Relaxed structures: Pb2TiNbO6

In Pb2TiNbO6, a fraction x of the Pb atoms was replaced by Ba. Every composition used one cell of 20 atoms with 4 of these sites, and the atoms and the lattice relaxed.

Pb2TiNbO6 (P4/mmm), relaxed in r2SCAN (VASP):
{"group": "P4/mmm", "cell": {"a": 4.004, "c": 8.003}, "sites": [["Nb", "1d", 0.5, 0.5, 0.5], ["O", "2e", 0, 0.5, 0.5], ["O", "2f", 0, 0.5, 0], ["O", "2h", 0.5, 0.5, 0.248], ["Pb", "2g", 0, 0, 0.2316], ["Ti", "1c", 0.5, 0.5, 0]]}

BaPb3Ti2Nb2O12 (I4mm), relaxed in PBEsol (VASP):
{"group": "I4mm", "cell": {"a": 5.651, "c": 15.965}, "sites": [["Ba", "2a", 0, 0, 0.3774], ["Nb", "4b", 0, 0.5, 0.2495], ["O", "4b", 0, 0.5, 0.1247], ["O", "4b", 0, 0.5, 0.3766], ["O", "8c", 0.2484, 0.2484, 0.0019], ["O", "8c", 0.2495, 0.2495, 0.7512], ["Pb", "2a", 0, 0, 0.1104], ["Pb", "2a", 0, 0, 0.6143], ["Pb", "2a", 0, 0, 0.8825], ["Ti", "4b", 0, 0.5, 0.0007]]}

BaPbTiNbO6 (I4/mmm), relaxed in PBEsol (VASP):
{"group": "I4/mmm", "cell": {"a": 5.664, "c": 16.021}, "sites": [["Ba", "4e", 0, 0, 0.3719], ["Nb", "4c", 0, 0.5, 0], ["O", "8f", 0.25, 0.25, 0.25], ["O", "8g", 0, 0.5, 0.1258], ["O", "8h", 0.2487, 0.2487, 0.5], ["Pb", "4e", 0, 0, 0.1386], ["Ti", "4d", 0, 0.5, 0.25]]}

Ba3PbTi2Nb2O12 (I4mm), relaxed in PBEsol (VASP):
{"group": "I4mm", "cell": {"a": 5.683, "c": 16.051}, "sites": [["Ba", "2a", 0, 0, 0.3783], ["Ba", "2a", 0, 0, 0.6215], ["Ba", "2a", 0, 0, 0.8785], ["Nb", "4b", 0, 0.5, 0.2496], ["O", "4b", 0, 0.5, 0.1252], ["O", "4b", 0, 0.5, 0.3763], ["O", "8c", 0.2477, 0.2477, 0.0017], ["O", "8c", 0.2487, 0.2487, 0.7513], ["Pb", "2a", 0, 0, 0.1063], ["Ti", "4b", 0, 0.5, 0.0007]]}

Ba2TiNbO6 (P4/mmm), relaxed in r2SCAN (VASP):
{"group": "P4/mmm", "cell": {"a": 4.052, "c": 8.103}, "sites": [["Ba", "2g", 0, 0, 0.2394], ["Nb", "1d", 0.5, 0.5, 0.5], ["O", "2e", 0, 0.5, 0.5], ["O", "2f", 0, 0.5, 0], ["O", "2h", 0.5, 0.5, 0.2502], ["Ti", "1c", 0.5, 0.5, 0]]}
